Trigonal Ag2CuAl4 from first principles

The starting structure is that of Al (Fm-3m), with 2/7 of the Al replaced by Ag and 1/7 of the Al replaced by Cu in one ordered arrangement.

How was it computed?
Structure relaxed by r2SCAN in our DFT code. Relaxed separately: the hybrid HSE06 (our DFT code) and the machine-learned potential MACE-MPA-0.

Computing times, on virtual CPUs of a shared AMD EPYC server
Method | k-points | One run
r2SCAN (our DFT code) | 15×15×15 | 4.2 min on 1 CPU
r2SCAN (VASP) | 15×15×15 | not given
LAK (VASP) | 15×15×15 | not given
TASK (VASP) | 15×15×15 | not given
HSE06 (our DFT code) | 12×12×12 | 66 s on 16 CPUs
MACE-MPA-0 | n/a | under 1 s on 1 CPU
One run is the wall time to compute the 7-atom cell from scratch, at fixed geometry with those k-points, plus any analysis of its bands, orbitals and charges, which differs between methods.

HSE06 tends to make a metal's bands too wide and its moments too large, so a GGA is often nearer to measurement. The density of states is a broadened average over interpolated bands, and can be 20% or more from the value at the Fermi level itself. The k-mesh alone can make changes of about 3% in the density of states, so its trend here is hardly resolved.

Where are the atoms?
The crystal is trigonal (R3m). Its primitive cell in POSCAR format:
Ag2CuAl4
1.0
-2.8904 0 0
-1.4452 2.5031 0
1.4452 -0.8344 -15.046
Al Cu Ag
4 1 2
Direct
0.2902 0.2902 0.8705
0.5741 0.5741 0.7222
0.1422 0.1422 0.4267
0.7094 0.7094 0.1283
0.9996 0.9996 0.9987
0.8585 0.8585 0.5754
0.426 0.426 0.2781

What does the calculation predict?
Property | Method and value
Formation energy (eV/atom) | r2SCAN gives −0.046, HSE06 gives −0.056, MACE-MPA-0 gives −0.056
Volume per atom (Å³) | r2SCAN gives 15.55, HSE06 gives 15.90, MACE-MPA-0 gives 15.92
Bulk modulus (GPa) | MACE-MPA-0 gives 87
Density of states at E_F (states/eV per atom) | r2SCAN gives 0.26, HSE06 gives 0.25

It has no band gap in r2SCAN. It has none in HSE06 either. With 21×21×21 k-points in place of 15×15×15, r2SCAN gives a density of states at E_F of 0.32 states/eV per atom.

What is known of its stability?
At 0 K, MACE-MPA-0 finds no imaginary vibration in a supercell of 28 atoms.